Relaxed structures: MgIn2

In MgIn2, every Mg atom was replaced by Al or Zn. Each began in the structure of MgIn2, and the atoms and the lattice relaxed within its symmetry.

MgIn2 (Cmmm), relaxed in r2SCAN (our DFT code):
{"group": "Cmmm", "cell": {"a": 4.573, "b": 13.862, "c": 4.502}, "sites": [["In", "2a", 0, 0, 0], ["In", "2c", 0, 0.5, 0.5], ["In", "4j", 0, 0.172, 0.5], ["Mg", "4i", 0, 0.3355, 0]]}

MgIn2 (Cmmm), relaxed in PBEsol (our DFT code):
{"group": "Cmmm", "cell": {"a": 4.563, "b": 13.805, "c": 4.47}, "sites": [["In", "2a", 0, 0, 0], ["In", "2c", 0, 0.5, 0.5], ["In", "4j", 0, 0.1714, 0.5], ["Mg", "4i", 0, 0.3353, 0]]}

MgIn2 (Cmmm), relaxed in vdW-DF3-opt1 (Quantum ESPRESSO):
{"group": "Cmmm", "cell": {"a": 4.607, "b": 13.897, "c": 4.454}, "sites": [["In", "2a", 0, 0, 0], ["In", "2c", 0, 0.5, 0.5], ["In", "4j", 0, 0.172, 0.5], ["Mg", "4i", 0, 0.3353, 0]]}

MgIn2 (Cmmm), relaxed in r2SCAN+D3(BJ) (our DFT code):
{"group": "Cmmm", "cell": {"a": 4.539, "b": 13.741, "c": 4.466}, "sites": [["In", "2a", 0, 0, 0], ["In", "2c", 0, 0.5, 0.5], ["In", "4j", 0, 0.1719, 0.5], ["Mg", "4i", 0, 0.3353, 0]]}

ZnIn2 (Cmmm), unstable to distortion according to a learned potential, relaxed in PBEsol (our DFT code):
{"group": "Cmmm", "cell": {"a": 4.88, "b": 12.9, "c": 4.168}, "sites": [["In", "2a", 0, 0, 0], ["In", "2c", 0, 0.5, 0.5], ["In", "4j", 0, 0.1774, 0.5], ["Zn", "4i", 0, 0.3344, 0]]}

ZnIn2 (Cmmm), unstable to distortion according to a learned potential, relaxed in vdW-DF3-opt1 (Quantum ESPRESSO):
{"group": "Cmmm", "cell": {"a": 4.953, "b": 13.205, "c": 4.103}, "sites": [["In", "2a", 0, 0, 0], ["In", "2c", 0, 0.5, 0.5], ["In", "4j", 0, 0.1788, 0.5], ["Zn", "4i", 0, 0.3366, 0]]}

ZnIn2 (Cmmm), unstable to distortion according to a learned potential, relaxed in r2SCAN+D3(BJ) (our DFT code):
{"group": "Cmmm", "cell": {"a": 4.868, "b": 12.805, "c": 4.187}, "sites": [["In", "2a", 0, 0, 0], ["In", "2c", 0, 0.5, 0.5], ["In", "4j", 0, 0.177, 0.5], ["Zn", "4i", 0, 0.334, 0]]}

ZnIn2 (Cmmm), held on the lattice of MgIn2, relaxed in r2SCAN (our DFT code):
{"group": "Cmmm", "cell": {"a": 4.574, "b": 13.858, "c": 4.503}, "sites": [["In", "2a", 0, 0, 0], ["In", "2c", 0, 0.5, 0.5], ["In", "4j", 0, 0.1693, 0.5], ["Zn", "4i", 0, 0.3107, 0]]}

ZnIn2 (Cmmm), held on the lattice of MgIn2, relaxed in PBEsol (our DFT code):
{"group": "Cmmm", "cell": {"a": 4.563, "b": 13.808, "c": 4.469}, "sites": [["In", "2a", 0, 0, 0], ["In", "2c", 0, 0.5, 0.5], ["In", "4j", 0, 0.1707, 0.5], ["Zn", "4i", 0, 0.3174, 0]]}

ZnIn2 (Cmmm), held on the lattice of MgIn2, relaxed in vdW-DF3-opt1 (Quantum ESPRESSO):
{"group": "Cmmm", "cell": {"a": 4.605, "b": 13.902, "c": 4.454}, "sites": [["In", "2a", 0, 0, 0], ["In", "2c", 0, 0.5, 0.5], ["In", "4j", 0, 0.171, 0.5], ["Zn", "4i", 0, 0.3183, 0]]}

ZnIn2 (Cmmm), held on the lattice of MgIn2, relaxed in r2SCAN+D3(BJ) (our DFT code):
{"group": "Cmmm", "cell": {"a": 4.539, "b": 13.744, "c": 4.466}, "sites": [["In", "2a", 0, 0, 0], ["In", "2c", 0, 0.5, 0.5], ["In", "4j", 0, 0.17, 0.5], ["Zn", "4i", 0, 0.3147, 0]]}
